Relaxed structures: BeSe

In BeSe, one Be atom in 16 was replaced by Co or Sn. All runs used one cell of 32 atoms, in which the atoms and the lattice relaxed.

Co substituting for Be in BeSe (F-43m), 1 in 16, spin-polarized, relaxed in HSE06 (VASP):
{"group": "I-43m", "cell": {"a": 10.353}, "sites": [["Be", "6b", 0, 0, 0.5], ["Be", "24g", 0.0008, 0.2525, 0.2525], ["Co", "2a", 0, 0, 0], ["Se", "8c", 0.1333, 0.1333, 0.1333], ["Se", "24g", 0.1236, 0.1236, 0.6254]]}

Co substituting for Be in BeSe (F-43m), 1 in 16, spin-polarized, relaxed in PBEsol (VASP):
{"group": "I-43m", "cell": {"a": 10.31}, "sites": [["Be", "6b", 0, 0, 0.5], ["Be", "24g", 0.0003, 0.2517, 0.2517], ["Co", "2a", 0, 0, 0], ["Se", "8c", 0.1307, 0.1307, 0.1307], ["Se", "24g", 0.124, 0.124, 0.6253]]}

Co substituting for Be in BeSe (F-43m), 1 in 16, spin-polarized, relaxed in r2SCAN (VASP):
{"group": "I-43m", "cell": {"a": 10.387}, "sites": [["Be", "6b", 0, 0, 0.5], ["Be", "24g", 0.0006, 0.252, 0.252], ["Co", "2a", 0, 0, 0], ["Se", "8c", 0.1318, 0.1318, 0.1318], ["Se", "24g", 0.1239, 0.1239, 0.6253]]}

Sn substituting for Be in BeSe (F-43m), 1 in 16, relaxed in HSE06 (VASP):
{"group": "I-43m", "cell": {"a": 10.49}, "sites": [["Be", "6b", 0, 0, 0.5], ["Be", "24g", 0.0024, 0.2566, 0.2566], ["Se", "8c", 0.1511, 0.1511, 0.1511], ["Se", "24g", 0.1208, 0.1208, 0.6258], ["Sn", "2a", 0, 0, 0]]}

Sn substituting for Be in BeSe (F-43m), 1 in 16, relaxed in PBEsol (VASP):
{"group": "I-43m", "cell": {"a": 10.463}, "sites": [["Be", "6b", 0, 0, 0.5], ["Be", "24g", 0.0017, 0.2565, 0.2565], ["Se", "8c", 0.1513, 0.1513, 0.1513], ["Se", "24g", 0.1209, 0.1209, 0.6258], ["Sn", "2a", 0, 0, 0]]}

Sn substituting for Be in BeSe (F-43m), 1 in 16, relaxed in r2SCAN (VASP):
{"group": "I-43m", "cell": {"a": 10.535}, "sites": [["Be", "6b", 0, 0, 0.5], ["Be", "24g", 0.0027, 0.2566, 0.2566], ["Se", "8c", 0.1508, 0.1508, 0.1508], ["Se", "24g", 0.1208, 0.1208, 0.626], ["Sn", "2a", 0, 0, 0]]}
